Relaxed structures: BeCdHg6Se8

One point defect at a time was put into BeCdHg6Se8: Se vacancy (next to 1 Be); Se vacancy (next to 1 Cd and 3 Hg). The perfect cell has 32 atoms. Its lattice was held, and the atoms relaxed.

BeCdHg6Se8 (P-42m), relaxed in PBEsol:
{"group": "P-42m", "cell": {"a": 5.982, "c": 12.03}, "sites": [["Be", "1c", 0, 0, 0.5], ["Cd", "1a", 0, 0, 0], ["Hg", "1b", 0.5, 0.5, 0.5], ["Hg", "1d", 0.5, 0.5, 0], ["Hg", "4m", 0, 0.5, 0.2633], ["Se", "4n", 0.2209, 0.2209, 0.6053], ["Se", "4n", 0.2501, 0.2501, 0.1309]]}

A neutral Se vacancy (next to 1 Be) in BeCdHg6Se8 (P-42m), 32-atom cell, relaxed in PBEsol (doubtful: the result may have an error that comes from the set-up or the analysis):
31
Lattice="-5.9822 5.9822 0 -5.9822 -5.9822 0 5.9822 0 12.0303" pbc="T T T"
Cd -0.015 -0.015 0.049
Hg -3.159 2.824 0.234
Se -4.533 -1.584 1.548
Se -7.566 1.449 1.548
Se -1.595 1.285 1.76
Se -4.698 4.387 1.76
Hg -6.051 -3.057 3.174
Hg -9.039 -0.069 3.174
Hg -2.845 -0.512 3.382
Hg -6.494 3.137 3.382
Se -4.665 1.317 4.588
Se -4.558 -4.558 4.797
Se -7.277 -1.295 4.755
Hg -2.57 -2.57 5.364
Hg -3.02 2.962 5.826
Be -5.888 0.094 6.012
Be 0.407 0.407 6.405
Se -1.337 -4.487 7.096
Se -4.487 -1.337 7.096
Se 1.343 -1.332 7.314
Se -1.332 1.343 7.314
Hg 3.101 0.105 8.761
Hg 0.105 3.101 8.761
Hg -0.119 -2.974 8.909
Hg -2.974 -0.119 8.909
Se -4.538 1.444 10.419
Se 1.485 1.485 10.42
Se -1.473 4.509 10.388
Se -1.602 -1.602 10.627
Hg -3.01 2.972 11.938
Cd -0.006 -0.006 12.024

A neutral Se vacancy (next to 1 Cd and 3 Hg) in BeCdHg6Se8 (P-42m), 32-atom cell, relaxed in PBEsol:
31
Lattice="-5.9822 5.9822 0 -5.9822 -5.9822 0 5.9822 0 12.0303" pbc="T T T"
Hg -2.902 2.902 0.181
Hg -3.449 -2.533 0.747
Se -4.502 4.502 1.533
Se -7.566 1.583 1.585
Se -1.438 1.438 1.751
Hg -5.487 -2.755 2.856
Hg -3.227 -0.496 2.856
Hg -8.947 -0.076 3.178
Hg -5.906 2.965 3.178
Se -7.135 -1.418 4.59
Se -4.565 1.153 4.59
Se -4.621 -4.641 4.712
Se -1.341 -1.361 4.712
Hg -2.848 2.848 5.832
Be -5.946 -0.036 5.961
Be 0.006 -0.006 5.974
Hg -2.961 -3.021 6.072
Se 1.409 -1.409 7.138
Se -1.266 -4.716 7.295
Se -1.292 1.292 7.346
Se -4.67 -1.312 7.352
Hg 0.141 -3.022 8.846
Hg 3.022 -0.141 8.846
Hg -3.085 0.083 8.984
Hg -0.083 3.085 8.984
Se -1.542 -1.576 10.422
Se 1.576 1.542 10.422
Se -4.412 1.704 10.695
Se -1.704 4.412 10.695
Cd -0.434 0.434 11.608
Cd -0.071 -5.912 11.971
